Computed properties of Ta5NbMo6 (Immm)

The starting structure is a calculated one from the Alexandria database (agm006110881).

Method
r2SCAN: meta-GGA DFT (VASP), gave the structure
PBEsol: plane-wave DFT (Quantum ESPRESSO), relaxed for itself
MACE-MPA-0: machine-learned potential, relaxed for itself

Computing times, on virtual CPUs of a shared Intel Xeon server
Method | k-points | One run
r2SCAN (VASP) | 7×7×7 | not given
r2SCAN (GPAW) | 7×7×7 | 23 min on 8 CPUs
PBEsol (Quantum ESPRESSO) | 7×7×7 | not given
MACE-MPA-0 | n/a | under 1 s on 1 CPU
One run is the wall time to compute the 12-atom cell from scratch, at fixed geometry with those k-points, plus any analysis of its bands, orbitals and charges, which differs between methods.

The density of states is a broadened average over interpolated bands, and can be 20% or more from the value at the Fermi level itself.

Structure
The crystal is orthorhombic (Immm). Its primitive cell in fractional coordinates:
a, b, c = 4.559, 6.441, 7.878 Å; α, β, γ = 114.13°, 106.82°, 90°
Nb 0 0.5 0
Mo 0.5 0.7495 0
Mo 0.5 0.2505 0
Mo 0.8336 0.0839 0.6671
Mo 0.1664 0.9161 0.3329
Mo 0.8336 0.5832 0.6671
Mo 0.1664 0.4168 0.3329
Ta 0 0 0
Ta 0.6674 0.6674 0.3349
Ta 0.3326 0.3326 0.6651
Ta 0.3335 0.8335 0.667
Ta 0.6665 0.1665 0.333

Properties
Property | Method and value
Formation energy (eV/atom) | r2SCAN gives −0.184, PBEsol gives −0.182, MACE-MPA-0 gives −0.178
Volume per atom (Å³) | r2SCAN gives 16.69, PBEsol gives 16.33, MACE-MPA-0 gives 16.91
Bulk modulus (GPa) | MACE-MPA-0 gives 269
Density of states within 0.4 eV of E_F (states/eV per atom) | r2SCAN gives 0.73, PBEsol gives 0.71

It has no band gap in r2SCAN, and the states at the Fermi level are mainly Mo d and Ta d.

Stability
At 0 K, MACE-MPA-0 finds no imaginary vibration in a supercell of 48 atoms.